ZnTl2Cl2 (I4/mmm)

ZnTl2Cl2 was built from HgTl2F2 (I4/mmm) by replacing F by Cl, then replacing Hg by Zn.

How was it computed?
The geometry is from r2SCAN (our DFT code, 500 eV cutoff) under symmetry constraints. Single-point runs followed with the hybrid HSE06 (VASP). Values from PBEsol (VASP) and the machine-learned potential PET-MAD-S 1.6 follow a separate relaxation.

Computing times, on virtual CPUs of a shared AMD EPYC server
Method | k-points | One run
r2SCAN (our DFT code) | 5×5×5 | 25 s on 1 CPU
PBEsol (VASP) | 5×5×5 | not given
mBJ (VASP) | 5×5×5 | not given
OFR2 (VASP) | 5×5×5 | not given
HSE06 (VASP) | 3×3×3 | not given
PET-MAD-S 1.6 | n/a | under 1 s on 1 CPU
One run is the wall time to compute the 5-atom cell from scratch, at fixed geometry with those k-points, plus any analysis of its bands, orbitals and charges, which differs between methods.

A machine-learned potential finds that this structure, once disturbed, distorts and gains at least 23 meV per atom. Spin-orbit coupling is left out of the properties listed below, though the crystal holds Tl.

Where are the atoms?
The crystal is tetragonal (I4/mmm). Its primitive cell in extended XYZ format, in Å:
5
Lattice="0 5.238 0 5.238 0 0 2.619 2.619 -6.6635" pbc="T T T"
Cl 2.619 5.238 -3.332
Cl 5.238 2.619 -3.332
Zn 0 0 0
Tl 2.619 2.619 -1.866
Tl 5.238 5.238 -4.798

What does the calculation predict?
Property | r2SCAN | HSE06 | PBEsol | PET-MAD-S 1.6
Band gap (eV) | 2.55 | 2.85 | 1.93 | n/a
Formation energy (eV/atom) | −0.622 | n/a | −0.445 | −0.652
Volume per atom (Å³) | 36.56 | n/a | 34.10 | 36.96
Harmonic-mean electron mass (m_e) | 0.369 | n/a | 0.330 | n/a
Mean electronic permittivity | 4.24 | n/a | 4.94 | n/a
Highest TO phonon at Γ (cm⁻¹) | 142 | n/a | 149 | 142

In r2SCAN the gap is indirect; the conduction edge is mainly Tl p.

What is known of its stability?
At 0 K, r2SCAN finds a vibration that is very soft or unstable.